Monoclinic Dy11Co4SnGe5 from first principles

The starting structure is that of La11Ni4Ge6 (Cm), with La replaced by Dy, Ni replaced by Co, and the Ge on one of its sites replaced by Sn.

Method
VASP relaxed the atoms and the lattice in PBE, with PBE PAW potentials (Co, Ge_d, Sn_d, Dy_3), a 520 eV cutoff, Gaussian smearing of 0.1 eV and 6×6×2 k-points along the computed cell's own vectors. The spins are collinear and spin–orbit coupling is left out, so no moment has an orbital part. An atom's moment is the part within a sphere round it, so the atoms' moments needn't add up to the cell's. In a test, such moments on V to Ni lay typically 0.2 to 0.4 μB from measured ordered moments. In a test, a search of spin orders like the one below ended with antiparallel spins for three in four known antiferromagnets, and with parallel ones for seven in eight ferromagnets.

Computing times, on virtual CPUs of a shared server
Method | k-points | Work | Runs | Total CPU time
PBE (VASP) | 6×6×2 | 1 cell of 21 atoms, relaxed | 5 | 15 h
A total includes any relaxation, mostly from another method's geometry, and further runs for band edges, spin states, other properties or references, whose cells and meshes can differ.

The 4f electrons of Dy are frozen in the core, as in Dy³⁺, so no computed moment includes theirs. By Hund's rules the free ion has 10 μB, from spin and orbit together, and a crystal's field can lower that. The PBE formation energy is against the pure elements, each relaxed by the same method, and has no fitted corrections. In a test on known compounds, such values lay typically 0.05 eV per atom from measured enthalpies, and over 0.18 in one case of ten. It doesn't show whether the crystal is stable against other compounds.

Structure
The crystal is monoclinic (Cm). Its 21-atom cell in extended XYZ format, in Å:
21
Lattice="0 -4.1377 0 -8.9216 2.0688 -0.0387 3.8205 0 -13.0211" pbc="T T T"
Co -2.304 0 -7.099
Co 2.73 0 -12.782
Co -7.839 -2.069 -0.329
Co -2.764 -2.069 -5.939
Ge -6.396 0 -0.663
Ge -3.256 -2.069 -3.489
Ge -1.844 0 -9.587
Ge 1.271 -2.069 -12.456
Ge 1.081 -2.069 -4.473
Sn -6.222 0 -8.509
Dy 1.249 0 -10.377
Dy -1.209 0 -4.55
Dy -1.659 -2.069 -11.751
Dy -4.701 0 -11.459
Dy -0.554 -2.069 -7.717
Dy -0.421 -2.069 -1.643
Dy 1.838 0 -6.35
Dy -3.826 -2.069 -8.489
Dy -3.474 0 -1.348
Dy -4.544 0 -5.32
Dy -6.456 -2.069 -2.782

Spin moments in μB, without the 4f electrons of Dy, in the same order of atoms:
PBE: 0.77 0.59 0.58 0.78 0.00 0.01 0.01 0.00 0.00 0.00 −0.03 −0.06 −0.03 −0.09 −0.04 −0.09 0.05 −0.06 −0.03 −0.05 −0.04

Results
Net spin moment of the 21-atom cell, without the 4f electrons of Dy: PBE gives 2.13 μB
Formation energy: PBE gives −0.645 eV/atom
Volume: PBE gives 22.92 Å³ per atom

In PBE the state given has parallel spins, and no gap or one of under 0.1 eV. Its spins started with sizes of 2.5 μB on Co. The crystal was first relaxed from a start with parallel spins, and two other patterns of signs were then tried at that geometry. The first state is the one given. The nearest other had antiparallel spins that don't cancel, with a net moment of 0.56 μB for this cell, and lay 2 meV per atom of Co above it. So small a difference leaves the true order open. The relaxation kept the symmetry of the atoms and their starting spins. Any distortions of under 0.02 Å were then averaged out.